Relaxed structures: LaAuGe

The amount of Al in LaAuGe was varied, by putting it in place of one Ge atom in cells of 24 and 12 atoms. In each cell the atoms and the lattice relaxed.

LaAuGe (P63mc), relaxed in PBE+D3(BJ) (VASP):
{"group": "P6_3mc", "cell": {"a": 4.51, "c": 7.863}, "sites": [["Au", "2b", "1/3", "2/3", 0.7594], ["Ge", "2b", "1/3", "2/3", 0.211], ["La", "2a", 0, 0, 0.4926]]}

LaAuGe (P63mc), relaxed in rSCAN (VASP):
{"group": "P6_3mc", "cell": {"a": 4.495, "c": 8.173}, "sites": [["Au", "2b", "1/3", "2/3", 0.754], ["Ge", "2b", "1/3", "2/3", 0.217], ["La", "2a", 0, 0, 0.4919]]}

Al substituting for Ge in LaAuGe (P63mc), 12.5% Al, relaxed in r2SCAN (VASP):
{"group": "P3m1", "cell": {"a": 9.0, "c": 8.171}, "sites": [["Al", "1a", 0, 0, 0.1922], ["Au", "1a", 0, 0, 0.8119], ["Au", "1b", "1/3", "2/3", 0.2589], ["Au", "3d", 0.3225, 0.1613, 0.247], ["Au", "3d", 0.5021, 0.0042, 0.7468], ["Ge", "1b", "1/3", "2/3", 0.7147], ["Ge", "3d", 0.327, 0.1635, 0.7155], ["Ge", "3d", 0.5025, 0.005, 0.2257], ["La", "1c", "2/3", "1/3", 0.491], ["La", "1c", "2/3", "1/3", 0.9883], ["La", "3d", 0.1647, 0.3294, 0.4911], ["La", "3d", 0.1752, 0.3505, 0.9894]]}

Al substituting for Ge in LaAuGe (P63mc), 12.5% Al, relaxed in PBE (Quantum ESPRESSO):
{"group": "P3m1", "cell": {"a": 9.088, "c": 8.1}, "sites": [["Al", "1c", "2/3", "1/3", 0.809], ["Au", "1b", "1/3", "2/3", 0.7357], ["Au", "1c", "2/3", "1/3", 0.1859], ["Au", "3d", 0.1645, 0.329, 0.2508], ["Au", "3d", 0.3439, 0.172, 0.7496], ["Ge", "1b", "1/3", "2/3", 0.2911], ["Ge", "3d", 0.1641, 0.3282, 0.7786], ["Ge", "3d", 0.3403, 0.1702, 0.2875], ["La", "1a", 0, 0, 0.0108], ["La", "1a", 0, 0, 0.5084], ["La", "3d", 0.0175, 0.5088, 0.0097], ["La", "3d", 0.5021, 0.0042, 0.509]]}

Al substituting for Ge in LaAuGe (P63mc), 25% Al, relaxed in r2SCAN (VASP):
12
Lattice="2.2396 -3.8791 0 -4.4792 0 0 0 0 -16.6659" pbc="T T T"
La 0 0 -16.495
Au -2.24 -1.293 -14.654
Ge 0 -2.586 -14.234
La 0 0 -12.414
Au 0 -2.586 -10.447
Ge -2.24 -1.293 -10.153
La 0 0 -8.28
Au -2.24 -1.293 -6.29
Ge 0 -2.586 -6.056
La 0 0 -4.146
Au 0 -2.586 -2.06
Al -2.24 -1.293 -1.864

Al substituting for Ge in LaAuGe (P63mc), 25% Al, relaxed in PBE (Quantum ESPRESSO):
12
Lattice="2.2674 -3.9273 0 -4.5349 0 0 0 0 -16.3771" pbc="T T T"
La 0 0 -16.229
Au -2.267 -1.309 -14.47
Ge 0 -2.618 -13.969
La 0 0 -12.209
Au 0 -2.618 -10.306
Ge -2.267 -1.309 -9.936
La 0 0 -8.14
Au -2.267 -1.309 -6.204
Ge 0 -2.618 -5.874
La 0 0 -4.06
Au 0 -2.618 -2.046
Al -2.267 -1.309 -1.795

Al substituting for Ge in LaAuGe (P63mc), 25% Al, relaxed in PBE+D3(BJ) (VASP):
12
Lattice="2.2552 -3.9061 0 -4.5104 0 0 0 0 -15.8366" pbc="T T T"
La 0 0 -15.705
Au -2.255 -1.302 -14.042
Ge 0 -2.604 -13.51
La 0 0 -11.81
Au 0 -2.604 -9.983
Ge -2.255 -1.302 -9.591
La 0 0 -7.863
Au -2.255 -1.302 -6.001
Ge 0 -2.604 -5.647
La 0 0 -3.906
Au 0 -2.604 -1.998
Al -2.255 -1.302 -1.707

Al substituting for Ge in LaAuGe (P63mc), 25% Al, relaxed in rSCAN (VASP):
12
Lattice="2.2422 -3.8835 0 -4.4843 0 0 0 0 -16.6226" pbc="T T T"
La 0 0 -16.447
Au -2.242 -1.295 -14.615
Ge 0 -2.589 -14.185
La 0 0 -12.381
Au 0 -2.589 -10.425
Ge -2.242 -1.295 -10.12
La 0 0 -8.264
Au -2.242 -1.295 -6.281
Ge 0 -2.589 -6.046
La 0 0 -4.144
Au 0 -2.589 -2.054
Al -2.242 -1.295 -1.854
